Computed properties of ScLa2Y (P4/mmm)

ScLa2Y was derived from MgLa2Y (Cmmm) by replacing Mg by Sc.

How was it computed?
We optimised the atoms and lattice with plane-wave PBEsol in our DFT code, keeping the symmetry. For comparison we relaxed it with the hybrid HSE06 (our DFT code), the machine-learned potential PET-OMAD-S and OFR2 (VASP).

Computing times, on virtual CPUs of a shared AMD EPYC server
Method | k-points | One run
PBEsol (our DFT code) | 7×7×10 | 27 s on 1 CPU
OFR2 (VASP) | 7×7×10 | not given
r2SCAN (VASP) | 7×7×10 | not given
HSEsol (our DFT code) | 6×6×8 | 59 s on 4 CPUs
HSE06 (our DFT code) | 6×6×8 | 63 s on 4 CPUs
PET-OMAD-S | n/a | under 1 s on 1 CPU
One run is the wall time to compute the 4-atom cell from scratch, at fixed geometry with those k-points, plus any analysis of its bands, orbitals and charges, which differs between methods.

A machine-learned potential finds that this structure, once disturbed, distorts and gains at least 37 meV per atom. The Fermi velocity is from interpolated bands, which at times puts it 10 to 20% too low. HSE06 tends to make a metal's bands too wide and its moments too large, so a GGA is often nearer to measurement. OFR2 is an orbital-free form of r2SCAN, made for metals, which takes the density's Laplacian in place of the kinetic energy density. The density of states is a broadened average over interpolated bands, and can be 20% or more from the value at the Fermi level itself.

Where are the atoms?
The crystal is tetragonal (P4/mmm). Its primitive cell in POSCAR format:
ScLa2Y
1.0
4.0366 -4.0366 0
4.0366 4.0366 0
0 0 3.805
Sc Y La
1 1 2
Direct
0 0 0.5
0.5 0.5 0.5
0 0.5 0
0.5 0 0

What does the calculation predict?
Property | PBEsol | HSE06 | PET-OMAD-S | OFR2
Formation energy (eV/atom) | 0.084 | 0.040 | 0.151 | 0.076
Volume per atom (Å³) | 31.00 | 34.09 | 30.59 | 32.26
Density of states at E_F (states/eV per atom) | 1.44 | 0.89 | n/a | 1.35
Highest phonon at Γ (cm⁻¹) | 154 | 160 | 128 | n/a
Mean Fermi velocity (10⁵ m/s) | 2.8 | 4.3 | n/a | 3.1

It has no band gap in PBEsol, and the states at the Fermi level are mainly La d and Sc d. It has none in HSEsol or HSE06 either.

What is known of its stability?
At 0 K, PBEsol finds it unstable against strain. In PBEsol it is unstable against its elements.